Relaxed structures: Ti5Ru4Ga

Films of Ti5Ru4Ga with (110) faces were cut to different thicknesses. Each has the bulk's composition, and bare surfaces. The in-plane lattice was held at the bulk's, and all atoms relaxed.

Ti5Ru4Ga (P4/mmm), relaxed in r2SCAN+SOC:
{"group": "P4/mmm", "cell": {"a": 3.084, "c": 15.363}, "sites": [["Ga", "1d", 0.5, 0.5, 0.5], ["Ru", "2h", 0.5, 0.5, 0.0993], ["Ru", "2h", 0.5, 0.5, 0.2984], ["Ti", "1a", 0, 0, 0], ["Ti", "2g", 0, 0, 0.1978], ["Ti", "2g", 0, 0, 0.3937]]}

The (110) surface of Ti5Ru4Ga (P4/mmm), 4.3 Å film, relaxed in r2SCAN:
20
Lattice="15.368 0 0 0 4.3609 0 0 0 15.1644" pbc="T T F"
Ga 7.684 0 6.436
Ti 0 2.18 6.533
Ti 2.996 2.18 6.531
Ti 5.95 2.18 6.507
Ti 9.418 2.18 6.507
Ti 12.372 2.18 6.531
Ru 1.537 0 6.64
Ru 4.619 0 6.612
Ru 10.749 0 6.612
Ru 13.831 0 6.64
Ru 1.537 2.18 8.524
Ru 13.831 2.18 8.524
Ti 0 0 8.632
Ti 2.996 0 8.634
Ti 12.372 0 8.634
Ru 4.619 2.18 8.552
Ru 10.749 2.18 8.552
Ti 5.95 0 8.657
Ti 9.418 0 8.657
Ga 7.684 2.18 8.728

The (110) surface of Ti5Ru4Ga (P4/mmm), 4.3 Å film, relaxed in PBEsol:
20
Lattice="15.3023 0 0 0 4.328 0 0 0 15.1644" pbc="T T F"
Ga 7.651 0 6.476
Ti 0 2.164 6.538
Ti 2.98 2.164 6.533
Ti 5.914 2.164 6.506
Ti 9.388 2.164 6.506
Ti 12.322 2.164 6.533
Ru 1.525 0 6.645
Ru 4.583 0 6.625
Ru 10.719 0 6.625
Ru 13.777 0 6.645
Ru 1.525 2.164 8.519
Ru 4.583 2.164 8.54
Ru 10.719 2.164 8.54
Ru 13.777 2.164 8.519
Ti 0 0 8.627
Ti 2.98 0 8.631
Ti 12.322 0 8.631
Ti 5.914 0 8.659
Ti 9.388 0 8.659
Ga 7.651 2.164 8.688

The (110) surface of Ti5Ru4Ga (P4/mmm), 6.5 Å film, relaxed in r2SCAN:
30
Lattice="15.368 0 0 0 4.3609 0 0 0 17.3288" pbc="T T F"
Ga 7.684 0 6.185
Ti 0 2.18 6.497
Ti 3.046 2.18 6.481
Ti 6.042 2.18 6.469
Ti 9.326 2.18 6.469
Ti 12.322 2.18 6.481
Ru 1.549 0 6.631
Ru 4.671 0 6.603
Ru 10.697 0 6.603
Ru 13.819 0 6.631
Ti 0 0 8.664
Ti 3.037 0 8.664
Ti 6.054 0 8.664
Ti 9.314 0 8.664
Ti 12.331 0 8.664
Ru 1.543 2.18 8.664
Ru 4.616 2.18 8.664
Ga 7.684 2.18 8.664
Ru 10.752 2.18 8.664
Ru 13.825 2.18 8.664
Ru 1.549 0 10.697
Ru 4.671 0 10.726
Ru 10.697 0 10.726
Ru 13.819 0 10.697
Ti 0 2.18 10.832
Ti 3.046 2.18 10.847
Ti 12.322 2.18 10.847
Ti 6.042 2.18 10.86
Ti 9.326 2.18 10.86
Ga 7.684 0 11.144

The (110) surface of Ti5Ru4Ga (P4/mmm), 6.5 Å film, relaxed in PBEsol:
30
Lattice="15.3023 0 0 0 4.328 0 0 0 17.3288" pbc="T T F"
Ga 7.651 0 6.215
Ti 0 2.164 6.504
Ti 3.022 2.164 6.498
Ti 5.999 2.164 6.485
Ti 9.303 2.164 6.485
Ti 12.28 2.164 6.498
Ru 1.539 0 6.64
Ru 4.639 0 6.614
Ru 10.663 0 6.614
Ru 13.763 0 6.64
Ti 0 0 8.664
Ti 3.024 0 8.664
Ti 6.032 0 8.664
Ti 9.27 0 8.664
Ti 12.279 0 8.664
Ru 1.534 2.164 8.664
Ru 4.592 2.164 8.664
Ga 7.651 2.164 8.664
Ru 10.71 2.164 8.664
Ru 13.768 2.164 8.664
Ru 1.539 0 10.688
Ru 4.639 0 10.715
Ru 10.663 0 10.715
Ru 13.763 0 10.688
Ti 0 2.164 10.825
Ti 3.022 2.164 10.831
Ti 5.999 2.164 10.843
Ti 9.303 2.164 10.843
Ti 12.28 2.164 10.831
Ga 7.651 0 11.113

The (110) surface of Ti5Ru4Ga (P4/mmm), 8.7 Å film, relaxed in r2SCAN:
40
Lattice="15.368 0 0 0 4.3609 0 0 0 19.4933" pbc="T T F"
Ga 7.684 0 6.135
Ti 6.022 2.18 6.449
Ti 9.346 2.18 6.449
Ti 0 2.18 6.487
Ti 3.052 2.18 6.464
Ti 12.316 2.18 6.464
Ru 1.543 0 6.646
Ru 4.652 0 6.606
Ru 10.716 0 6.606
Ru 13.825 0 6.646
Ti 0 0 8.635
Ti 3.039 0 8.631
Ti 6.067 0 8.578
Ti 9.301 0 8.578
Ti 12.329 0 8.631
Ga 7.684 2.18 8.64
Ru 1.548 2.18 8.664
Ru 4.63 2.18 8.657
Ru 10.738 2.18 8.657
Ru 13.82 2.18 8.664
Ru 1.548 0 10.829
Ru 4.63 0 10.836
Ru 10.738 0 10.836
Ru 13.82 0 10.829
Ga 7.684 0 10.853
Ti 0 2.18 10.858
Ti 3.039 2.18 10.863
Ti 6.067 2.18 10.915
Ti 9.301 2.18 10.915
Ti 12.329 2.18 10.863
Ru 1.543 2.18 12.847
Ru 13.825 2.18 12.847
Ru 4.652 2.18 12.887
Ru 10.716 2.18 12.887
Ti 0 0 13.006
Ti 3.052 0 13.03
Ti 6.022 0 13.044
Ti 9.346 0 13.044
Ti 12.316 0 13.03
Ga 7.684 2.18 13.358

The (110) surface of Ti5Ru4Ga (P4/mmm), 8.7 Å film, relaxed in PBEsol:
40
Lattice="15.3023 0 0 0 4.328 0 0 0 19.4933" pbc="T T F"
Ga 7.651 0 6.176
Ti 0 2.164 6.504
Ti 3.028 2.164 6.486
Ti 5.981 2.164 6.476
Ti 9.321 2.164 6.476
Ti 12.275 2.164 6.486
Ru 4.619 0 6.629
Ru 10.684 0 6.629
Ru 1.532 0 6.662
Ru 13.77 0 6.662
Ti 0 0 8.644
Ti 3.025 0 8.642
Ti 6.045 0 8.593
Ti 9.257 0 8.593
Ti 12.277 0 8.642
Ga 7.651 2.164 8.634
Ru 1.54 2.164 8.671
Ru 4.604 2.164 8.664
Ru 10.698 2.164 8.664
Ru 13.763 2.164 8.671
Ru 1.54 0 10.823
Ru 4.604 0 10.829
Ru 10.698 0 10.829
Ru 13.763 0 10.823
Ti 0 2.164 10.849
Ga 7.651 0 10.86
Ti 3.025 2.164 10.851
Ti 6.045 2.164 10.9
Ti 9.257 2.164 10.9
Ti 12.277 2.164 10.851
Ru 1.532 2.164 12.831
Ru 13.77 2.164 12.831
Ru 4.619 2.164 12.864
Ru 10.684 2.164 12.864
Ti 0 0 12.99
Ti 3.028 0 13.007
Ti 5.981 0 13.017
Ti 9.321 0 13.017
Ti 12.275 0 13.007
Ga 7.651 2.164 13.317

The (110) surface of Ti5Ru4Ga (P4/mmm), 8.7 Å film, relaxed in r2SCAN+SOC:
40
Lattice="15.3673 0 0 0 4.3617 0 0 0 19.4933" pbc="T T F"
Ga 7.684 0 6.139
Ti 6.021 2.181 6.45
Ti 9.347 2.181 6.45
Ti 0 2.181 6.485
Ti 3.049 2.181 6.462
Ti 12.318 2.181 6.462
Ru 1.542 0 6.646
Ru 4.65 0 6.607
Ru 10.717 0 6.607
Ru 13.825 0 6.646
Ti 0 0 8.636
Ti 3.039 0 8.631
Ti 6.069 0 8.58
Ti 9.299 0 8.58
Ti 12.328 0 8.631
Ga 7.684 2.181 8.638
Ru 1.549 2.181 8.664
Ru 4.631 2.181 8.657
Ru 10.737 2.181 8.657
Ru 13.819 2.181 8.664
Ru 1.549 0 10.829
Ru 4.631 0 10.836
Ru 10.737 0 10.836
Ru 13.819 0 10.829
Ga 7.684 0 10.855
Ti 0 2.181 10.857
Ti 3.039 2.181 10.862
Ti 6.069 2.181 10.913
Ti 9.299 2.181 10.913
Ti 12.328 2.181 10.862
Ru 1.542 2.181 12.847
Ru 13.825 2.181 12.847
Ru 4.65 2.181 12.886
Ru 10.717 2.181 12.886
Ti 0 0 13.008
Ti 3.049 0 13.031
Ti 6.021 0 13.044
Ti 9.347 0 13.044
Ti 12.318 0 13.031
Ga 7.684 2.181 13.354
